Relaxed structures: Ni4SiGe3

In Ni4SiGe3, every Si atom was replaced by Nb or Pt. Each began in the structure of Ni4SiGe3, and the atoms and the lattice relaxed within its symmetry.

Ni4PtGe3 (Pm), held on the lattice of Ni4SiGe3, relaxed in LDA (VASP):
{"group": "Pm", "cell": {"a": 5.235, "b": 3.378, "c": 5.651, "beta": 90.03}, "sites": [["Ge", "1a", 0.1672, 0, 0.5982], ["Ge", "1b", 0.3527, 0.5, 0.077], ["Ge", "1b", 0.8153, 0.5, 0.4108], ["Ni", "1a", 0.0305, 0, 0.1922], ["Ni", "1a", 0.5013, 0, 0.3313], ["Ni", "1b", 0.004, 0.5, 0.8286], ["Ni", "1b", 0.4604, 0.5, 0.6537], ["Pt", "1a", 0.6686, 0, 0.9083]]}
